Computed properties of TaAlCu4 (F-43m)

This crystal was modelled from TaRuCo4 (F-43m) by replacing Ru by Al, then replacing Co by Cu.

Method
r2SCAN: meta-GGA DFT (VASP), gave the structure
RPA@r2SCAN: random-phase approximation (VASP), at the r2SCAN geometry
PET-OMat-S: machine-learned potential, relaxed for itself

Computing times, on virtual CPUs of a shared AMD EPYC server
Method | k-points | One run
r2SCAN (VASP) | 9×9×9 | not given
r2SCAN (GPAW) | 9×9×9 | 1.7 min on 6 CPUs
SCAN (VASP) | 9×9×9 | not given
RPA@r2SCAN (VASP) | n/a | not given
PET-OMat-S | n/a | under 1 s on 1 CPU
One run is the wall time to compute the 6-atom cell from scratch, at fixed geometry with those k-points, plus any analysis of its bands, orbitals and charges, which differs between methods. The RPA's time for a cell covers about twenty starts of its program, on the primitive cell and several k-meshes, which count as one run.

The RPA's numerical error is about 5 meV per atom in a crystal with a clear gap and 15 in one without, or at times three times that, so it doesn't resolve smaller differences. The density of states is a broadened average over interpolated bands, and can be 20% or more from the value at the Fermi level itself.

Properties
Formation energy (eV/atom): r2SCAN gives 0.055, RPA@r2SCAN gives 0.069, PET-OMat-S gives 0.054
Volume per atom (Å³): r2SCAN gives 13.10, PET-OMat-S gives 13.39
Bulk modulus (GPa): PET-OMat-S gives 158
Density of states within 0.4 eV of E_F (states/eV per atom): r2SCAN gives 0.68

It has no band gap in r2SCAN, and the states at the Fermi level are mainly Ta d and Cu d. The force field EAM disagrees on the bulk modulus, giving 112 GPa.

Stability
At 0 K, PET-OMat-S finds no imaginary vibration in a supercell of 48 atoms. In r2SCAN it is unstable against its elements.

Structure
The crystal is cubic, F-43m (No. 216), with a = 6.799 Å. Its sites are Cu 16e (0.125, 0.125, 0.625); Al 4c (1/4, 1/4, 1/4); Ta 4a (0, 0, 0).